Relaxed structures: GdHgPb

In GdHgPb, every Pb atom was replaced by Al, Cd or Tl. Each began in the structure of GdHgPb, and the atoms and the lattice relaxed within its symmetry.

GdHgAl (P63/mmc), held on the lattice of GdHgPb, spin-polarized, relaxed in PBE (VASP):
{"group": "P6_3/mmc", "cell": {"a": 5.207, "c": 7.02}, "sites": [["Al", "2d", "1/3", "2/3", 0.75], ["Gd", "2a", 0, 0, 0], ["Hg", "2c", "1/3", "2/3", 0.25]]}
